Relaxed structures: Ga2AlAs2Sb

One point defect at a time was put into Ga2AlAs2Sb: Al-on-As antisite (next to 4 Ga); Al interstitial; Sb interstitial. The perfect cell has 24 atoms. Its lattice was held, and the atoms relaxed.

A neutral Al-on-As antisite (next to 4 Ga) in Ga2AlAs2Sb (P3m1), 24-atom cell, relaxed in PBE (VASP):
{"group": "P3m1", "cell": {"a": 8.346, "c": 10.245}, "sites": [["Al", "1a", 0, 0, 0.5854], ["Al", "1c", "2/3", "1/3", 0.9915], ["Al", "3d", 0.1677, 0.3354, 0.9827], ["As", "1b", "1/3", "2/3", 0.9063], ["As", "3d", 0.3364, 0.1682, 0.9139], ["As", "3d", 0.5002, 0.0003, 0.5901], ["Ga", "1a", 0, 0, 0.3481], ["Ga", "1b", "1/3", "2/3", 0.6634], ["Ga", "3d", 0.0017, 0.5008, 0.3498], ["Ga", "3d", 0.332, 0.166, 0.6695], ["Sb", "1c", "2/3", "1/3", 0.2529], ["Sb", "3d", 0.1671, 0.3341, 0.2448]]}

A neutral Al interstitial in Ga2AlAs2Sb (P3m1), 24-atom cell, relaxed in PBE (VASP):
25
Lattice="4.173 -7.2278 0 -8.346 0 0 0 0 -10.245" pbc="T T T"
Al -1.992 -3.698 -10.058
Al -8.225 -0.04 -10.058
Al -4.089 -0.049 -10.055
Al -6.164 -3.669 -9.941
As -1.985 -1.263 -9.412
As -4.071 -4.878 -9.293
As 0.091 -4.884 -9.293
As -6.157 -1.251 -9.293
Ga -1.98 -1.266 -6.938
Ga -4.081 -4.872 -6.802
Ga 0.1 -4.884 -6.803
Ga -6.153 -1.258 -6.803
As -1.989 -6.08 -6.058
As 0.135 -2.487 -6.068
As 2.192 -6.044 -6.034
As -4.103 -2.49 -6.034
Ga -2.083 -1.207 -4.306
Ga -1.993 -6.077 -3.612
Al 0.079 -2.455 -3.567
Ga 2.188 -5.923 -3.481
Ga -4.209 -2.547 -3.481
Sb -2.015 -3.719 -2.493
Sb -8.219 -0.01 -2.493
Sb -4.12 -0.031 -2.494
Sb 2.074 -3.607 -2.36

A neutral Sb interstitial in Ga2AlAs2Sb (P3m1), 24-atom cell, relaxed in PBE (VASP):
25
Lattice="4.173 -7.2278 0 -8.346 0 0 0 0 -10.245" pbc="T T T"
Al -4.183 -0.041 -10.157
Al -6.177 -3.708 -10.133
Al -2.035 -3.691 -10.135
Al -8.3 -0.028 -10.013
As -2.101 -1.265 -9.512
As 0.034 -4.892 -9.403
As -6.209 -1.287 -9.3
As -4.101 -4.845 -9.248
Ga -2.19 -1.291 -7.034
Ga -0.126 -5.045 -6.931
Ga -4.214 -4.827 -6.795
Ga -6.263 -1.378 -6.821
As -0.106 -2.595 -6.451
As 2.018 -6.116 -6.261
As -2.208 -6.182 -6.096
As -4.193 -2.482 -5.957
Sb -0.436 -1.718 -3.996
Ga 2.103 -6.841 -3.946
Ga -2.057 -5.999 -3.663
Ga -4.378 -2.667 -3.46
Sb 1.802 -3.961 -2.558
Sb -2.049 -3.592 -2.603
Sb -4.275 -0.15 -2.593
Sb -4.366 -6.045 -2.202
Ga -6.931 -1.269 -1.964
